Relaxed structures: TaNbP2

One point defect at a time was put into TaNbP2: P vacancy (site 6 of 6); Ta vacancy (site 1 of 3); H interstitial. The perfect cell has 36 atoms. Its lattice was held, and the atoms relaxed.

A neutral P vacancy (site 6 of 6) in TaNbP2 (Cm), 36-atom cell, relaxed in r2SCAN:
35
Lattice="-1.004 -4.9938 -7.5247 1.004 -4.9938 7.5247 -7.5918 4.9938 0.0005" pbc="T T T"
Nb -2.103 -3.332 -6.272
Ta -6.449 -1.682 -5.629
P -8.219 0 -5.051
Ta -4.303 -3.332 -3.762
Ta -4.299 0 -3.759
Nb -1.053 -6.642 -3.141
Nb -1.053 -3.346 -3.141
P -6.11 -1.674 -3.142
P -2.898 -4.994 -2.472
P -2.864 -1.667 -2.503
Nb -6.486 -3.309 -1.251
Nb -6.486 3.309 -1.251
Nb -6.477 0 -1.243
Ta -3.239 -6.673 -0.632
P -0.724 -6.668 -0.628
Ta -3.239 -3.315 -0.632
P -0.724 -3.32 -0.628
Ta -3.248 0 -0.622
P -5.052 -1.687 0.011
P -5.052 1.687 0.011
Nb -1.097 -4.994 1.257
Nb -1.099 -1.662 1.253
P -2.931 -6.639 1.869
Ta -5.445 -3.312 1.896
P -2.931 -3.349 1.869
Ta -5.438 0 1.884
P -2.912 0 1.885
P -7.244 -1.667 2.514
P -7.244 1.667 2.514
Ta -3.299 -1.661 3.762
Nb -0.045 -4.994 4.388
P -5.106 -3.32 4.383
P -5.102 0 4.443
P -1.86 -3.326 5.021
P 0.342 -4.994 6.892

A neutral P vacancy (site 6 of 6) in TaNbP2 (Cm), 36-atom cell, relaxed in PBEsol:
35
Lattice="-0.9679 -4.9683 -7.4609 0.9679 -4.9683 7.4609 -7.5235 4.9683 0.0279" pbc="T T T"
Nb -2.065 -3.313 -6.216
Ta -6.371 -1.66 -5.573
P -8.137 0 -4.97
Ta -4.253 -3.313 -3.72
Ta -4.247 0 -3.712
Nb -1.034 -6.61 -3.112
Nb -1.034 -3.327 -3.112
P -6.046 -1.665 -3.092
P -2.824 -1.661 -2.467
P -2.853 -4.968 -2.449
Nb -6.424 -3.298 -1.218
Nb -6.419 0 -1.213
Nb -6.424 3.298 -1.218
Ta -3.219 -6.627 -0.614
P -0.712 -6.634 -0.618
Ta -3.219 -3.309 -0.614
P -0.712 -3.303 -0.618
Ta -3.216 0 -0.606
P -5.007 -1.675 0.029
P -5.007 1.675 0.029
Nb -1.097 -1.655 1.245
Nb -1.09 -4.968 1.251
P -2.903 -6.605 1.869
Ta -5.404 -3.308 1.888
P -2.903 -3.332 1.869
Ta -5.398 0 1.888
P -2.887 0 1.882
P -7.185 -1.662 2.522
P -7.185 1.662 2.522
Ta -3.285 -1.655 3.741
Nb -0.062 -4.968 4.351
P -5.078 -3.303 4.369
P -5.072 0 4.426
P -1.856 -3.307 4.994
P 0.315 -4.968 6.84

A neutral Ta vacancy (site 1 of 3) in TaNbP2 (Cm), 36-atom cell, relaxed in r2SCAN:
35
Lattice="-1.004 -4.9938 -7.5247 1.004 -4.9938 7.5247 -7.5918 4.9938 0.0005" pbc="T T T"
Nb -2.099 -3.329 -6.267
Ta -6.435 -1.665 -5.634
P -0.675 -5.015 -5.003
Ta -4.313 -3.334 -3.772
Nb -1.071 -6.658 -3.115
Nb -1.057 -3.342 -3.123
P -6.123 -1.665 -3.13
P -2.917 -4.974 -2.541
P -2.885 -1.665 -2.52
Nb -6.508 3.329 -1.25
Nb -6.484 -3.329 -1.25
Nb -6.484 0 -1.25
Ta -3.22 -6.658 -0.644
P -0.708 -6.658 -0.621
Ta -3.233 -3.339 -0.63
P -0.721 -3.337 -0.633
Ta -3.233 0.01 -0.63
P -5.04 -5.015 -0.009
P -5.04 1.686 -0.009
P -5.046 -1.665 0.054
Nb -1.099 -1.665 1.234
Nb -1.095 -4.994 1.257
P -2.907 -6.658 1.872
Ta -5.412 -3.393 1.91
P -2.887 -3.311 1.883
P -2.887 -0.018 1.883
Ta -5.412 0.064 1.91
P 0.329 -3.308 2.522
P -7.202 -1.665 2.51
Ta -3.309 -4.989 3.753
Nb -0.053 -4.981 4.401
P -5.1 -3.309 4.416
P -5.1 -0.02 4.416
P -1.913 -3.349 4.984
P 0.283 -4.986 6.892

A neutral Ta vacancy (site 1 of 3) in TaNbP2 (Cm), 36-atom cell, relaxed in PBEsol:
35
Lattice="-0.9679 -4.9683 -7.4609 0.9679 -4.9683 7.4609 -7.5235 4.9683 0.0279" pbc="T T T"
Nb -2.062 -3.315 -6.21
Ta -6.362 -1.656 -5.57
P -0.648 -4.985 -4.957
Ta -4.263 -3.308 -3.728
Ta -4.263 -0.005 -3.728
Nb -1.055 -6.624 -3.092
Nb -1.036 -3.324 -3.097
P -6.062 -1.656 -3.081
P -2.891 -4.959 -2.524
P -2.839 -1.656 -2.485
Nb -6.424 -3.315 -1.222
Nb -6.424 0.002 -1.222
Nb -6.449 3.312 -1.212
Ta -3.197 -6.624 -0.634
P -0.695 -6.624 -0.611
Ta -3.206 -3.322 -0.614
P -0.71 -3.324 -0.623
Ta -3.206 0.01 -0.614
P -4.995 -4.985 0.013
P -4.995 1.673 0.013
P -5.004 -1.656 0.066
Nb -1.087 -1.656 1.225
Nb -1.094 -4.966 1.251
P -2.886 -6.624 1.863
Ta -5.373 -3.364 1.914
P -2.864 -3.276 1.902
P -2.864 -0.036 1.902
Ta -5.373 0.052 1.914
P 0.32 -3.296 2.504
P -7.155 -1.656 2.518
Nb -0.068 -4.956 4.363
P -5.047 -3.275 4.4
P -5.047 -0.037 4.4
P -1.923 -3.321 4.936
P 0.258 -4.956 6.837

A neutral H interstitial in TaNbP2 (Cm), 36-atom cell, relaxed in r2SCAN:
37
Lattice="-1.004 -4.9938 -7.5247 1.004 -4.9938 7.5247 -7.5918 4.9938 0.0005" pbc="T T T"
Nb -2.117 -3.329 -6.255
Ta -6.461 -1.667 -5.616
P -3.933 -1.671 -5.624
P -0.677 -4.995 -5
Ta -4.314 0 -3.753
Ta -4.316 -3.329 -3.745
Nb -1.069 -6.654 -3.125
Nb -1.068 -3.329 -3.124
P -6.098 -1.639 -3.117
P -6.124 1.665 -3.119
H -0.33 -8.323 -2.475
P -2.884 -4.995 -2.491
P -2.884 -1.663 -2.491
Nb -6.489 -3.329 -1.222
Nb -6.499 0.003 -1.232
Nb -6.499 3.326 -1.232
Ta -3.255 -6.66 -0.609
P -0.727 -6.631 -0.585
Ta -3.263 -3.329 -0.609
P -0.732 -3.329 -0.611
Ta -3.255 0.002 -0.609
P -0.727 -0.028 -0.585
P -5.061 -5.002 0.032
P -5.061 -1.657 0.032
P -5.062 1.665 0.031
Nb -1.12 -4.993 1.274
Nb -1.12 -1.665 1.274
Ta -5.458 -3.329 1.9
P -2.936 -3.329 1.895
Ta -5.457 0.002 1.908
P -2.929 0.006 1.901
P 0.327 -6.657 2.525
P 0.321 -3.329 2.492
Ta -3.31 -1.665 3.772
Nb -0.065 -4.998 4.4
P -5.094 -0.026 4.408
P -1.913 -3.329 5.032

A neutral H interstitial in TaNbP2 (Cm), 36-atom cell, relaxed in PBEsol:
37
Lattice="-0.9679 -4.9683 -7.4609 0.9679 -4.9683 7.4609 -7.5235 4.9683 0.0279" pbc="T T T"
Nb -2.076 -3.312 -6.201
P -3.872 -1.663 -5.564
Ta -6.386 -1.658 -5.549
P -0.654 -4.968 -4.955
Ta -4.267 -3.312 -3.701
Ta -4.263 0 -3.709
Nb -1.05 -6.616 -3.097
Nb -1.047 -3.312 -3.095
P -6.035 -1.632 -3.063
P -6.057 1.656 -3.068
H -0.333 -8.28 -2.458
P -2.844 -4.968 -2.459
P -2.844 -1.656 -2.459
Nb -6.428 -3.312 -1.19
Nb -6.439 0.004 -1.2
Nb -6.439 3.308 -1.2
Ta -3.224 -6.626 -0.596
P -0.711 -6.599 -0.578
Ta -3.233 -3.312 -0.595
P -0.719 -3.312 -0.6
Ta -3.224 0.002 -0.596
P -0.711 -0.026 -0.578
P -5.016 1.656 0.05
P -5.014 -4.978 0.051
P -5.014 -1.647 0.051
Nb -1.116 -4.968 1.266
Nb -1.116 -1.656 1.266
Ta -5.418 -3.312 1.902
P -2.91 -3.312 1.892
Ta -5.418 0.002 1.911
P -2.904 0.007 1.897
P 0.314 -6.625 2.505
P 0.306 -3.312 2.476
Ta -3.295 -1.656 3.752
Nb -0.082 -4.976 4.364
P -5.067 -0.024 4.398
P -1.906 -3.312 4.998
